Relaxed structures from a DFT study of Mg on Ga's site in ZnInGaO4 (R3m); ordered model

They can include metastable forms, forms that only their symmetry keeps from distorting, and reference structures, such as a clean host or a free molecule. Many lattices were held, and may come from another functional.

A supercell with the defect (8 Ga, 9 In, 1 Mg, 36 O and 9 Zn atoms, charge -1), relaxed in r2SCAN:
63
Lattice="-4.9757 -8.6182 0 -9.9514 0 0 3.3171 -3.8303 -8.603" pbc="T T T"
Zn -3.312 -9.562 -8.589
Zn -4.963 -6.703 -8.589
Zn -1.666 -6.706 -8.582
O -4.988 -10.538 -8.069
O -1.644 -10.539 -8.062
O -6.646 -7.666 -8.069
O -3.316 -7.659 -8.14
O 0.015 -7.665 -8.06
O -4.975 -4.77 -8.062
O -1.656 -4.77 -8.06
O -8.293 -10.532 -8.047
O 1.657 -4.787 -8.046
Ga -11.624 -10.54 -6.074
Ga -8.294 -10.534 -6.078
Ga -4.962 -10.536 -6.082
O -9.958 -9.576 -6.091
O -6.632 -9.575 -6.099
O -3.317 -9.648 -6.105
Mg -3.318 -7.662 -6.089
Ga -9.955 -7.649 -6.078
Ga -6.63 -7.648 -6.082
O -8.293 -6.701 -6.09
O -5.037 -6.668 -6.106
O -1.6 -6.67 -6.101
Ga -8.292 -4.787 -6.07
Ga -4.988 -4.798 -6.074
Ga -1.65 -4.798 -6.078
O -6.638 -3.833 -6.097
O -3.32 -3.837 -6.091
O 0.002 -3.832 -6.09
O -9.939 -7.67 -4.113
O -6.646 -7.671 -4.118
O -3.32 -7.663 -4.066
O -8.288 -4.785 -4.113
O -4.981 -4.772 -4.107
O -1.66 -4.773 -4.113
O -6.623 -1.928 -4.107
O -3.316 -1.915 -4.125
O -0.014 -1.92 -4.118
In -13.269 -9.566 -3.062
In -6.633 -9.575 -3.05
In -11.62 -6.709 -3.069
In -4.967 -6.709 -3.062
In -9.95 -9.578 -3.042
In -8.289 -6.705 -3.044
In -9.951 -3.826 -3.044
In -6.631 -3.828 -3.004
In -3.318 -3.828 -3.042
O -11.594 -8.62 -1.979
O -8.287 -8.622 -1.984
O -4.99 -8.627 -1.979
O -6.627 -5.763 -1.987
O -9.956 -5.748 -1.993
O -3.311 -5.731 -1.979
O -8.304 -2.858 -1.987
O -4.955 -2.861 -1.975
O -1.659 -2.866 -1.984
Zn -11.609 -8.617 -0.013
Zn -8.291 -8.617 -0.013
Zn -4.975 -8.616 -0.014
Zn -9.954 -5.745 -0.017
Zn -3.317 -5.743 -0.013
Zn -1.658 -2.869 -0.013

A supercell with the defect (24 Ga, 25 In, 1 Mg, 100 O and 25 Zn atoms, charge -1), relaxed in r2SCAN:
175
Lattice="-8.2929 -4.7879 8.603 0 9.5758 8.603 -8.2929 4.7879 -8.603" pbc="T T T"
Ga -9.951 3.831 -6.068
Ga -6.635 3.831 -6.068
O -8.293 4.788 -6.102
Ga -8.293 6.702 -6.068
O -9.946 3.833 -4.117
O -6.64 3.833 -4.117
O -8.293 6.696 -4.117
In -13.267 1.916 -3.045
In -9.949 1.915 -3.042
In -6.637 1.915 -3.042
In -3.319 1.916 -3.045
In -11.609 4.79 -3.042
In -8.293 4.788 -3.001
In -4.977 4.79 -3.042
In -9.953 7.658 -3.042
In -6.633 7.658 -3.042
In -8.293 10.531 -3.045
O -11.613 2.871 -1.987
O -8.293 2.856 -1.983
O -4.973 2.871 -1.987
O -9.966 5.754 -1.983
O -6.62 5.754 -1.983
O -8.293 8.622 -1.987
Zn 0 0 -0.002
Zn -11.609 2.873 -0.01
Zn -8.293 2.883 0.02
Zn -4.977 2.873 -0.01
Zn -9.942 5.74 0.02
Zn -6.643 5.74 0.02
Zn -8.293 8.617 -0.01
O -9.968 1.9 0.537
O -6.618 1.9 0.537
O -11.632 4.781 0.537
O -8.293 4.788 0.459
O -4.954 4.781 0.537
O -9.957 7.683 0.537
O -6.629 7.683 0.537
O -13.274 1.912 0.554
O -3.312 1.912 0.554
O -8.293 10.539 0.554
Ga -11.611 -0.96 2.529
Ga -8.293 -0.957 2.528
Ga -4.975 -0.96 2.529
O -13.268 0 2.511
O -9.956 -0.012 2.513
O -6.63 -0.012 2.513
O -3.318 0 2.511
Ga -13.26 1.92 2.528
Ga -9.937 1.91 2.519
Ga -6.649 1.91 2.52
Ga -3.327 1.92 2.528
O -8.293 2.799 2.492
O -14.927 2.873 2.511
O -11.604 2.876 2.504
O -4.982 2.876 2.504
O -1.659 2.873 2.511
Ga -14.929 4.788 2.529
Ga -11.607 4.803 2.52
Mg -8.293 4.788 2.51
Ga -4.979 4.803 2.52
Ga -1.657 4.788 2.529
O -13.281 5.748 2.513
O -3.305 5.748 2.513
O -10.015 5.782 2.492
O -6.571 5.782 2.492
Ga -13.268 7.66 2.528
Ga -9.963 7.651 2.52
Ga -6.623 7.651 2.52
Ga -3.318 7.66 2.528
O -11.619 8.628 2.513
O -8.293 8.611 2.504
O -4.968 8.628 2.513
Ga -11.612 10.535 2.529
Ga -8.293 10.523 2.528
Ga -4.974 10.535 2.529
O -9.952 11.49 2.511
O -6.634 11.49 2.511
O -11.613 -0.959 4.484
O -8.293 -0.959 4.485
O -4.973 -0.959 4.484
O -13.268 1.915 4.479
O -9.964 1.907 4.485
O -6.622 1.907 4.485
O -3.318 1.915 4.479
O -14.93 4.786 4.484
O -11.624 4.781 4.485
O -8.293 4.788 4.534
O -4.963 4.781 4.485
O -1.656 4.786 4.484
O -13.27 7.661 4.485
O -9.953 7.675 4.485
O -6.634 7.675 4.485
O -3.316 7.661 4.485
O -11.61 10.536 4.484
O -8.293 10.532 4.479
O -4.976 10.536 4.484
In -8.293 2.886 5.532
In -9.94 5.739 5.532
In -6.646 5.739 5.532
In -8.293 -2.871 5.561
In -9.952 0.005 5.554
In -6.634 0.005 5.554
In -11.609 2.873 5.555
In -4.977 2.873 5.555
In -13.264 5.742 5.554
In -3.322 5.742 5.554
In -14.926 8.617 5.561
In -11.605 8.616 5.554
In -8.293 8.616 5.555
In -4.981 8.616 5.554
In -1.661 8.617 5.561
O -9.951 -1.913 6.621
O -6.635 -1.913 6.621
O -11.61 0.956 6.619
O -8.293 0.965 6.614
O -4.976 0.956 6.619
O -13.27 3.831 6.619
O -9.965 3.822 6.627
O -6.621 3.822 6.627
O -3.316 3.831 6.619
O -14.925 6.702 6.621
O -11.604 6.699 6.614
O -8.293 6.718 6.627
O -4.983 6.699 6.614
O -1.661 6.702 6.621
O -13.267 9.574 6.621
O -9.954 9.576 6.619
O -6.633 9.576 6.619
O -3.319 9.574 6.621
Zn -9.951 -1.912 8.596
Zn -6.635 -1.912 8.596
Zn -11.606 0.96 8.59
Zn -8.293 0.965 8.583
Zn -4.98 0.96 8.59
Zn -13.265 3.832 8.59
Zn -9.951 3.831 8.587
Zn -6.635 3.831 8.587
Zn -3.321 3.832 8.59
Zn -14.925 6.702 8.596
Zn -11.604 6.699 8.583
Zn -8.293 6.702 8.587
Zn -4.983 6.699 8.583
Zn -1.661 6.702 8.596
Zn -13.267 9.574 8.596
Zn -9.952 9.571 8.59
Zn -6.634 9.572 8.59
Zn -3.32 9.574 8.596
O -8.293 -2.871 9.161
O -9.943 0.002 9.157
O -6.643 0.002 9.157
O -11.607 2.875 9.162
O -8.293 2.875 9.166
O -4.98 2.875 9.162
O -9.949 5.744 9.166
O -6.637 5.744 9.166
O -13.263 5.751 9.157
O -3.323 5.751 9.157
O -14.926 8.617 9.161
O -11.613 8.61 9.157
O -8.293 8.614 9.162
O -4.974 8.61 9.157
O -1.66 8.617 9.161
O -8.293 0.96 11.122
Ga -8.293 2.874 11.134
O -9.95 3.831 11.124
O -6.636 3.831 11.124
Ga -9.951 5.745 11.134
Ga -6.635 5.745 11.134
O -11.608 6.702 11.122
O -8.293 6.701 11.124
O -4.978 6.702 11.122
O -8.293 2.873 13.091
O -9.951 5.745 13.091
O -6.635 5.745 13.091
O -8.293 4.788 15.228

A supercell with the defect (8 Ga, 9 In, 1 Mg, 36 O and 9 Zn atoms, charge -1), relaxed in HSE06:
63
Lattice="-4.9688 -8.6062 0 -9.9376 0 0 3.3125 -3.825 -8.6122" pbc="T T T"
Zn -3.309 -9.55 -8.606
Zn -4.957 -6.694 -8.606
Zn -1.665 -6.698 -8.599
O -4.982 -10.525 -8.071
O -1.643 -10.525 -8.064
O -6.638 -7.657 -8.071
O 0.014 -7.656 -8.062
O -3.313 -7.649 -8.142
O -4.969 -4.765 -8.064
O -1.655 -4.765 -8.062
O -8.282 -10.518 -8.047
O 1.655 -4.781 -8.047
Ga -11.61 -10.526 -6.077
Ga -8.284 -10.521 -6.08
Ga -4.956 -10.524 -6.085
O -9.945 -9.563 -6.091
O -6.623 -9.562 -6.098
O -3.314 -9.644 -6.103
Mg -3.315 -7.652 -6.091
Ga -9.943 -7.638 -6.081
Ga -6.622 -7.637 -6.085
O -8.283 -6.693 -6.09
O -5.039 -6.656 -6.104
O -1.592 -6.657 -6.099
Ga -8.281 -4.782 -6.073
Ga -4.983 -4.792 -6.077
Ga -1.648 -4.792 -6.081
O -6.63 -3.829 -6.095
O -3.316 -3.833 -6.091
O 0.001 -3.828 -6.09
O -9.926 -7.66 -4.113
O -6.638 -7.661 -4.118
O -3.317 -7.653 -4.064
O -8.279 -4.78 -4.116
O -4.974 -4.766 -4.108
O -1.659 -4.766 -4.113
O -6.614 -1.925 -4.108
O -3.313 -1.913 -4.127
O -0.016 -1.919 -4.118
In -13.251 -9.554 -3.07
In -9.937 -9.565 -3.05
In -6.625 -9.563 -3.059
In -11.604 -6.7 -3.077
In -8.279 -6.697 -3.053
In -4.961 -6.7 -3.07
In -9.939 -3.822 -3.053
In -3.314 -3.824 -3.05
In -6.622 -3.824 -3.017
O -11.579 -8.609 -1.992
O -8.277 -8.611 -1.997
O -4.984 -8.615 -1.993
O -6.62 -5.754 -2.002
O -9.942 -5.74 -2.007
O -3.307 -5.724 -1.992
O -8.292 -2.857 -2.002
O -4.95 -2.858 -1.99
O -1.658 -2.863 -1.997
Zn -11.593 -8.606 -0.018
Zn -8.281 -8.606 -0.019
Zn -4.969 -8.605 -0.021
Zn -9.94 -5.738 -0.023
Zn -3.313 -5.735 -0.018
Zn -1.657 -2.866 -0.019

A supercell with the defect (8 Ga, 9 In, 1 Mg, 36 O and 9 Zn atoms, charge -1), relaxed in PBEsol:
63
Lattice="-4.9748 -8.6167 0 -9.9497 0 0 3.3166 -3.8296 -8.5971" pbc="T T T"
Zn -3.312 -9.561 -8.585
Zn -4.963 -6.702 -8.585
Zn -1.667 -6.706 -8.578
O -4.987 -10.537 -8.067
O -1.645 -10.537 -8.059
O -6.646 -7.665 -8.067
O -3.317 -7.658 -8.138
O 0.014 -7.664 -8.057
O -4.974 -4.771 -8.059
O -1.656 -4.771 -8.057
O -8.292 -10.531 -8.044
O 1.656 -4.787 -8.043
Ga -11.624 -10.54 -6.07
Ga -8.294 -10.534 -6.074
Ga -4.962 -10.537 -6.079
O -3.318 -9.651 -6.102
O -9.958 -9.574 -6.089
O -6.631 -9.574 -6.097
Mg -3.319 -7.662 -6.086
Ga -9.954 -7.647 -6.074
Ga -6.631 -7.646 -6.079
O -8.293 -6.7 -6.087
O -5.04 -6.667 -6.103
O -1.599 -6.668 -6.098
Ga -8.291 -4.788 -6.065
Ga -4.989 -4.798 -6.07
Ga -1.649 -4.798 -6.074
O -6.638 -3.834 -6.094
O -3.32 -3.839 -6.089
O 0.002 -3.833 -6.087
O -9.939 -7.669 -4.108
O -6.645 -7.67 -4.113
O -3.321 -7.663 -4.061
O -8.288 -4.785 -4.108
O -4.982 -4.773 -4.102
O -1.661 -4.773 -4.108
O -6.623 -1.929 -4.102
O -3.317 -1.915 -4.122
O -0.015 -1.921 -4.113
In -13.268 -9.565 -3.057
In -11.619 -6.709 -3.064
In -4.967 -6.708 -3.057
In -9.95 -9.577 -3.039
In -6.634 -9.575 -3.048
In -8.289 -6.705 -3.041
In -9.951 -3.827 -3.041
In -6.631 -3.829 -3.001
In -3.319 -3.829 -3.039
O -11.593 -8.62 -1.977
O -8.287 -8.622 -1.982
O -4.991 -8.626 -1.977
O -6.628 -5.763 -1.985
O -9.955 -5.748 -1.991
O -3.312 -5.73 -1.977
O -8.304 -2.859 -1.985
O -4.956 -2.861 -1.973
O -1.661 -2.866 -1.982
Zn -11.607 -8.616 -0.013
Zn -8.29 -8.616 -0.015
Zn -4.975 -8.615 -0.014
Zn -9.952 -5.744 -0.017
Zn -3.317 -5.742 -0.013
Zn -1.659 -2.869 -0.015
